Relaxed structures: TiH

In TiH, every Ti atom was replaced by Ge or Mo. Each began in the structure of TiH, and the atoms and the lattice relaxed within its symmetry.

GeH (P42/mmc), unstable to distortion according to a learned potential, relaxed in PBEsol (GPAW):
{"group": "P4_2/mmc", "cell": {"a": 2.756, "c": 6.112}, "sites": [["Ge", "2c", 0, 0.5, 0], ["H", "2e", 0, 0, 0.25]]}

MoH (P42/mmc), held on the lattice of TiH, relaxed in PBEsol (GPAW):
{"group": "P4_2/mmc", "cell": {"a": 2.911, "c": 4.563}, "sites": [["H", "2e", 0, 0, 0.25], ["Mo", "2c", 0, 0.5, 0]]}
